Relaxed structures: Rb2TeSeS4

A uniaxial stress strained Rb2TeSeS4 along [001]. Positive strain is tensile. Indices refer to the conventional cell of the ordered crystal (P1). The atoms and the rest of the lattice relaxed, so that the only stress is the imposed one.

Rb2TeSeS4 (P1), relaxed in HSE06:
8
Lattice="1.8878 -0.2182 -6.0397 0.2421 5.8499 -2.2156 7.3557 -0.092 -0.224" pbc="T T T"
Rb 2.002 -0.107 -6.027
Se 5.521 0.655 -5.937
S 7.949 4.066 -5.702
S 6.553 5.575 -5.427
Rb 3.863 3.921 -4.39
Te 7.297 2.033 -4.169
S 3.239 1.774 -1.905
S 1.429 2.779 -1.765

Rb2TeSeS4 (P1), relaxed in r2SCAN+D3(BJ)-ATM:
8
Lattice="1.6713 -0.1021 -5.8743 0.154 5.8228 -2.2854 7.1534 -0.1121 -0.0147" pbc="T T T"
Rb 1.796 -0.011 -5.907
Se 5.207 0.727 -5.654
S 7.559 4.146 -5.527
S 6.147 5.646 -5.26
Rb 3.583 3.853 -4.296
Te 6.967 2.123 -3.912
S 3.136 1.696 -1.817
S 1.4 2.839 -1.677

Rb2TeSeS4 (P1), -2.4% uniaxial strain along [001], relaxed in HSE06:
8
Lattice="1.8409 -0.2515 -6.1223 0.249 5.87 -2.2094 7.1756 -0.0724 -0.2135" pbc="T T T"
Rb 1.918 -0.141 -6.122
Se 5.393 0.636 -6.004
S 7.774 4.087 -5.742
S 6.398 5.612 -5.458
Rb 3.77 3.929 -4.386
Te 7.13 2.039 -4.195
S 3.197 1.762 -1.907
S 1.392 2.781 -1.801

Rb2TeSeS4 (P1), -2.4% uniaxial strain along [001], relaxed in PBEsol:
8
Lattice="1.5945 -0.1431 -5.8607 0.2268 5.8495 -2.216 6.9589 -0.0024 0.0188" pbc="T T T"
Se 5.074 0.745 -5.551
S 7.408 4.232 -5.436
S 6.019 5.763 -5.188
Rb 3.537 3.901 -4.194
Te 6.812 2.231 -3.834
S 3.068 1.668 -1.793
S 1.345 2.848 -1.667
Rb 0.116 0.124 -0.075

Rb2TeSeS4 (P1), -2.4% uniaxial strain along [001], relaxed in r2SCAN:
8
Lattice="1.6734 -0.1567 -6.0127 0.1516 5.8751 -2.2839 7.0747 -0.1189 -0.04" pbc="T T T"
Se 5.175 0.695 -5.799
S 7.494 4.147 -5.614
S 6.099 5.667 -5.356
Rb 3.553 3.856 -4.373
Te 6.909 2.095 -4.005
S 3.128 1.724 -1.82
S 1.375 2.844 -1.713
Rb 0.08 0.08 -0.049

Rb2TeSeS4 (P1), -2.4% uniaxial strain along [001], relaxed in r2SCAN+D3(BJ)-ATM:
8
Lattice="1.623 -0.1072 -5.9344 0.1358 5.8498 -2.3037 6.9796 -0.1215 -0.0077" pbc="T T T"
Se 5.08 0.721 -5.716
S 7.364 4.162 -5.574
S 5.971 5.679 -5.32
Rb 3.48 3.849 -4.331
Te 6.796 2.123 -3.929
S 3.089 1.71 -1.815
S 1.35 2.849 -1.681
Rb 0.083 0.075 -0.05

Rb2TeSeS4 (P1), -1.2% uniaxial strain along [001], relaxed in HSE06:
8
Lattice="1.8644 -0.2343 -6.0837 0.2492 5.8604 -2.2131 7.265 -0.0775 -0.2181" pbc="T T T"
Rb 1.958 -0.124 -6.077
Se 5.456 0.648 -5.974
S 7.867 4.084 -5.721
S 6.481 5.6 -5.444
Rb 3.821 3.928 -4.389
Te 7.215 2.04 -4.18
S 3.217 1.77 -1.908
S 1.408 2.778 -1.787

Rb2TeSeS4 (P1), -1.2% uniaxial strain along [001], relaxed in PBEsol:
8
Lattice="1.6234 -0.1358 -5.8301 0.2353 5.837 -2.2103 7.0455 0.001 0.0102" pbc="T T T"
Se 5.142 0.748 -5.528
S 7.51 4.229 -5.418
S 6.11 5.75 -5.168
Rb 3.592 3.904 -4.181
Te 6.9 2.232 -3.828
S 3.091 1.667 -1.798
S 1.367 2.844 -1.664
Rb 0.134 0.13 -0.064

Rb2TeSeS4 (P1), -1.2% uniaxial strain along [001], relaxed in r2SCAN:
8
Lattice="1.699 -0.1498 -5.9839 0.158 5.8609 -2.2797 7.1628 -0.1182 -0.0453" pbc="T T T"
Se 5.241 0.699 -5.774
S 7.592 4.138 -5.596
S 6.186 5.648 -5.336
Rb 3.603 3.859 -4.36
Te 6.995 2.092 -3.998
S 3.152 1.721 -1.823
S 1.398 2.839 -1.709
Rb 0.098 0.086 -0.043

Rb2TeSeS4 (P1), -1.2% uniaxial strain along [001], relaxed in r2SCAN+D3(BJ)-ATM:
8
Lattice="1.6482 -0.1051 -5.9053 0.1462 5.8349 -2.2941 7.0663 -0.1155 -0.0118" pbc="T T T"
Se 5.145 0.723 -5.686
S 7.464 4.153 -5.55
S 6.06 5.661 -5.29
Rb 3.532 3.851 -4.314
Te 6.883 2.125 -3.922
S 3.113 1.702 -1.817
S 1.376 2.844 -1.679
Rb 0.103 0.083 -0.042

Rb2TeSeS4 (P1), +1.2% uniaxial strain along [001], relaxed in HSE06:
8
Lattice="1.9089 -0.2074 -6.0044 0.2387 5.8428 -2.2152 7.4404 -0.1014 -0.2287" pbc="T T T"
Rb 2.046 -0.094 -5.987
Se 5.58 0.661 -5.905
S 8.025 4.053 -5.685
S 6.623 5.556 -5.408
Rb 3.907 3.916 -4.386
Te 7.373 2.03 -4.163
S 3.258 1.777 -1.902
S 1.45 2.782 -1.75

Rb2TeSeS4 (P1), +1.2% uniaxial strain along [001], relaxed in PBEsol:
8
Lattice="1.6764 -0.1234 -5.7696 0.2427 5.8178 -2.1997 7.2151 -0.003 -0.0056" pbc="T T T"
Rb 1.851 0.014 -5.815
Se 5.268 0.752 -5.48
S 7.697 4.217 -5.386
S 6.28 5.722 -5.128
Rb 3.698 3.906 -4.153
Te 7.066 2.224 -3.816
S 3.129 1.663 -1.805
S 1.403 2.835 -1.657

Rb2TeSeS4 (P1), +1.2% uniaxial strain along [001], relaxed in r2SCAN:
8
Lattice="1.744 -0.1402 -5.9167 0.1677 5.8427 -2.2641 7.3352 -0.119 -0.053" pbc="T T T"
Rb 1.887 -0.043 -5.942
Se 5.359 0.705 -5.707
S 7.772 4.123 -5.552
S 6.354 5.62 -5.278
Rb 3.704 3.869 -4.32
Te 7.16 2.088 -3.979
S 3.191 1.707 -1.824
S 1.442 2.832 -1.701

Rb2TeSeS4 (P1), +1.2% uniaxial strain along [001], relaxed in r2SCAN+D3(BJ)-ATM:
8
Lattice="1.6918 -0.0984 -5.8369 0.1597 5.8174 -2.2752 7.2364 -0.11 -0.0157" pbc="T T T"
Rb 1.841 -0.001 -5.859
Se 5.262 0.731 -5.615
S 7.645 4.143 -5.499
S 6.229 5.639 -5.221
Rb 3.632 3.861 -4.273
Te 7.045 2.124 -3.896
S 3.153 1.687 -1.817
S 1.421 2.837 -1.674

Rb2TeSeS4 (P1), +2.4% uniaxial strain along [001], relaxed in HSE06:
8
Lattice="1.9315 -0.1963 -5.9608 0.235 5.8398 -2.212 7.5287 -0.1117 -0.2344" pbc="T T T"
Rb 2.094 -0.081 -5.933
Se 5.637 0.667 -5.867
S 8.106 4.046 -5.665
S 6.7 5.546 -5.383
Rb 3.962 3.918 -4.367
Te 7.455 2.026 -4.151
S 3.271 1.774 -1.904
S 1.466 2.781 -1.738

Rb2TeSeS4 (P1), +2.4% uniaxial strain along [001], relaxed in PBEsol:
8
Lattice="1.6998 -0.1172 -5.7291 0.2449 5.8147 -2.191 7.3006 -0.0054 -0.0093" pbc="T T T"
Rb 1.902 0.025 -5.762
Se 5.324 0.757 -5.441
S 7.784 4.218 -5.362
S 6.364 5.718 -5.094
Rb 3.752 3.909 -4.13
Te 7.147 2.222 -3.801
S 3.142 1.658 -1.805
S 1.419 2.834 -1.652

Rb2TeSeS4 (P1), +2.4% uniaxial strain along [001], relaxed in r2SCAN:
8
Lattice="1.7631 -0.1343 -5.8759 0.1677 5.8378 -2.256 7.4221 -0.1233 -0.0518" pbc="T T T"
Rb 1.934 -0.032 -5.891
Se 5.412 0.711 -5.663
S 7.854 4.117 -5.525
S 6.433 5.61 -5.24
Rb 3.753 3.872 -4.296
Te 7.239 2.085 -3.961
S 3.206 1.697 -1.822
S 1.462 2.83 -1.695

Rb2TeSeS4 (P1), +2.4% uniaxial strain along [001], relaxed in r2SCAN+D3(BJ)-ATM:
8
Lattice="1.7118 -0.0947 -5.7948 0.1645 5.8139 -2.2635 7.322 -0.1084 -0.015" pbc="T T T"
Rb 1.89 0.009 -5.803
Se 5.316 0.737 -5.569
S 7.73 4.143 -5.468
S 6.313 5.636 -5.177
Rb 3.685 3.868 -4.244
Te 7.125 2.126 -3.877
S 3.168 1.678 -1.817
S 1.441 2.835 -1.67

Rb2TeSeS4 (P1), +2.4% uniaxial strain along [001], other dimensions held, relaxed in HSE06:
8
Lattice="1.9292 -0.2201 -6.0436 0.2516 5.8514 -2.2143 7.5301 -0.09 -0.2309" pbc="T T T"
Rb 2.079 -0.095 -6.051
Se 5.652 0.675 -5.925
S 8.102 4.031 -5.712
S 6.709 5.543 -5.425
Rb 3.959 3.929 -4.4
Te 7.463 2.03 -4.206
S 3.3 1.797 -1.884
S 1.484 2.792 -1.757

Rb2TeSeS4 (P1), +2.4% uniaxial strain along [001], other dimensions held, relaxed in PBEsol:
8
Lattice="1.6892 -0.1295 -5.8012 0.2444 5.8261 -2.2055 7.3022 -0.0015 0.0027" pbc="T T T"
Se 5.318 0.767 -5.499
S 7.786 4.22 -5.396
S 6.366 5.724 -5.145
Rb 3.743 3.914 -4.171
Te 7.147 2.214 -3.833
S 3.155 1.676 -1.791
S 1.412 2.827 -1.673
Rb 0.178 0.133 -0.056

Rb2TeSeS4 (P1), +2.4% uniaxial strain along [001], other dimensions held, relaxed in r2SCAN:
8
Lattice="1.7614 -0.1465 -5.953 0.1689 5.8487 -2.2717 7.4238 -0.1212 -0.05" pbc="T T T"
Rb 1.908 -0.053 -5.989
Se 5.417 0.716 -5.736
S 7.862 4.118 -5.568
S 6.44 5.613 -5.301
Rb 3.747 3.876 -4.346
Te 7.242 2.075 -4.007
S 3.22 1.718 -1.816
S 1.46 2.825 -1.714

Rb2TeSeS4 (P1), +2.4% uniaxial strain along [001], other dimensions held, relaxed in r2SCAN+D3(BJ)-ATM:
8
Lattice="1.7106 -0.1021 -5.8714 0.1616 5.8244 -2.2842 7.3238 -0.1122 -0.0152" pbc="T T T"
Rb 1.864 -0.009 -5.901
Se 5.32 0.742 -5.645
S 7.734 4.14 -5.518
S 6.314 5.635 -5.246
Rb 3.677 3.87 -4.3
Te 7.126 2.112 -3.927
S 3.184 1.701 -1.811
S 1.439 2.832 -1.688
